Computed properties of TaTiWSi6 (Fmm2)

TaTiWSi6 was modelled from TaNbWSi6 (Fmm2; itself made from WSi2 by substitution) by replacing Nb by Ti.

Our DFT code relaxed the cell in r2SCAN, with our DFT code's soft PAW datasets, plane waves to 500 eV, Gaussian smearing of 0.1 eV. A copy was also relaxed with PBEsol (our DFT code).

Computing times, on virtual CPUs of a shared AMD EPYC server
Method | k-points | One run
r2SCAN (our DFT code) | 8×8×8 | 1.9 min on 1 CPU
PBEsol (our DFT code) | 8×8×8 | 80 s on 1 CPU
rSCAN (VASP) | 8×8×8 | not given
v2-sregTM (VASP) | 8×8×8 | not given
HSE06 (our DFT code) | 8×8×8 | 83 s on 8 CPUs
HSE12s (our DFT code) | 8×8×8 | 1.8 min on 8 CPUs
One run is the wall time to compute the 9-atom cell from scratch, at fixed geometry with those k-points, plus any analysis of its bands, orbitals and charges, which differs between methods.

The resistivity is only the part that phonons cause in a perfect, ordered crystal, by the Boltzmann equation with harmonic phonons and no thermal expansion. In tests, half of 74 compounds measured 1.1 to 2 times r2SCAN's value, or 1.2 to 2.1 times PBEsol's, in part from their defects. A quarter measured more, carbides often several times as much, and a few about a third less than was computed. Spin-orbit coupling is left out, and can matter with Ta or W: in tests with Ta, W, Re, Ir and Pt, leaving it out put the resistivity 4 to 36% low. The mean over directions is the inverse of the mean conductivity, and is near a polycrystal's value.

data_TaTiWSi6
_symmetry_space_group_name_H-M 'Fmm2'
_symmetry_Int_Tables_number 42
_cell_length_a 4.57
_cell_length_b 8.03
_cell_length_c 13.703
_cell_angle_alpha 90
_cell_angle_beta 90
_cell_angle_gamma 90
loop_
_atom_site_label
_atom_site_fract_x
_atom_site_fract_y
_atom_site_fract_z
Si1 0 0.3314 0.0022
Si2 0 0.3327 0.3314
Si3 0 0.1669 0.1662
Ti1 0 0 0.9984
Ta1 0 0 0.3357
W1 0 0 0.666

At 0 K, r2SCAN finds no imaginary vibration in a supercell of 576 atoms.

Method | Formation energy (eV/atom) | Volume per atom (Å³) | Resistivity from phonons at 300 K (mean over directions), in μΩ cm | Bulk modulus (GPa)
r2SCAN | −0.359 | 13.97 | 22.3 | n/a
PBEsol | −0.503 | 13.87 | 21.7 | 190

It has no band gap in r2SCAN. It has none in HSE06 or HSE12s either.